Relaxed structures: Al3PAs2

A uniaxial stress strained Al3PAs2 along [1-100]. Positive strain is tensile. The atoms and the rest of the lattice relaxed, so that the only stress is the imposed one.

Al3PAs2 (P63mc), relaxed in r2SCAN (VASP):
{"group": "P6_3mc", "cell": {"a": 3.956, "c": 19.524}, "sites": [["Al", "2b", "1/3", "2/3", 0.0003], ["Al", "2b", "1/3", "2/3", 0.3305], ["Al", "2b", "1/3", "2/3", 0.6701], ["As", "2b", "1/3", "2/3", 0.1263], ["As", "2b", "1/3", "2/3", 0.4567], ["P", "2b", "1/3", "2/3", 0.7921]]}

Al3PAs2 (P63mc), -1% uniaxial strain along [1-100], relaxed in r2SCAN (VASP):
{"group": "Cmc2_1", "cell": {"a": 3.969, "b": 6.783, "c": 19.551}, "sites": [["Al", "4a", 0, 0.3336, 0.3297], ["Al", "4a", 0, 0.3336, 0.9996], ["Al", "4a", 0, 0.3337, 0.6694], ["As", "4a", 0, 0.3314, 0.5434], ["As", "4a", 0, 0.3315, 0.8738], ["P", "4a", 0, 0.3316, 0.208]]}

Al3PAs2 (P63mc), -1% uniaxial strain along [1-100], relaxed in PBEsol (VASP):
{"group": "Cmc2_1", "cell": {"a": 3.972, "b": 6.787, "c": 19.551}, "sites": [["Al", "4a", 0, 0.3337, 0.3296], ["Al", "4a", 0, 0.3338, 0.6696], ["Al", "4a", 0, 0.3339, 0.9996], ["As", "4a", 0, 0.3311, 0.5436], ["As", "4a", 0, 0.3312, 0.8737], ["P", "4a", 0, 0.3314, 0.2079]]}

Al3PAs2 (P63mc), -2% uniaxial strain along [1-100], relaxed in r2SCAN (VASP):
{"group": "Cmc2_1", "cell": {"a": 3.984, "b": 6.715, "c": 19.577}, "sites": [["Al", "4a", 0, 0.3338, 0.3296], ["Al", "4a", 0, 0.334, 0.9995], ["Al", "4a", 0, 0.334, 0.6693], ["As", "4a", 0, 0.3293, 0.5435], ["As", "4a", 0, 0.3295, 0.8739], ["P", "4a", 0, 0.3297, 0.2081]]}

Al3PAs2 (P63mc), -2% uniaxial strain along [1-100], relaxed in PBEsol (VASP):
{"group": "Cmc2_1", "cell": {"a": 3.988, "b": 6.718, "c": 19.579}, "sites": [["Al", "4a", 0, 0.3341, 0.3294], ["Al", "4a", 0, 0.3343, 0.6695], ["Al", "4a", 0, 0.3344, 0.9995], ["As", "4a", 0, 0.3287, 0.5437], ["As", "4a", 0, 0.329, 0.8739], ["P", "4a", 0, 0.3292, 0.208]]}

Al3PAs2 (P63mc), -3% uniaxial strain along [1-100], relaxed in r2SCAN (VASP):
{"group": "Cmc2_1", "cell": {"a": 3.999, "b": 6.646, "c": 19.6}, "sites": [["Al", "4a", 0, 0.334, 0.3295], ["Al", "4a", 0, 0.3343, 0.9994], ["Al", "4a", 0, 0.3344, 0.6692], ["As", "4a", 0, 0.327, 0.5437], ["As", "4a", 0, 0.3274, 0.874], ["P", "4a", 0, 0.3277, 0.2082]]}

Al3PAs2 (P63mc), -3% uniaxial strain along [1-100], relaxed in PBEsol (VASP):
{"group": "Cmc2_1", "cell": {"a": 4.004, "b": 6.65, "c": 19.604}, "sites": [["Al", "4a", 0, 0.3346, 0.3293], ["Al", "4a", 0, 0.3348, 0.6694], ["Al", "4a", 0, 0.3351, 0.9994], ["As", "4a", 0, 0.326, 0.5438], ["As", "4a", 0, 0.3265, 0.874], ["P", "4a", 0, 0.327, 0.2081]]}

Al3PAs2 (P63mc), -3% uniaxial strain along [1-100], other dimensions held, relaxed in r2SCAN (VASP):
{"group": "Cmc2_1", "cell": {"a": 3.956, "b": 6.646, "c": 19.523}, "sites": [["Al", "4a", 0, 0.3339, 0.3295], ["Al", "4a", 0, 0.3341, 0.6692], ["Al", "4a", 0, 0.3342, 0.9993], ["As", "4a", 0, 0.3285, 0.5437], ["As", "4a", 0, 0.3288, 0.8741], ["P", "4a", 0, 0.3291, 0.2082]]}

Al3PAs2 (P63mc), -3% uniaxial strain along [1-100], other dimensions held, relaxed in PBEsol (VASP):
{"group": "Cmc2_1", "cell": {"a": 3.958, "b": 6.65, "c": 19.52}, "sites": [["Al", "4a", 0, 0.3343, 0.3293], ["Al", "4a", 0, 0.3346, 0.6694], ["Al", "4a", 0, 0.3349, 0.9993], ["As", "4a", 0, 0.3277, 0.5439], ["As", "4a", 0, 0.3282, 0.8741], ["P", "4a", 0, 0.3284, 0.2081]]}
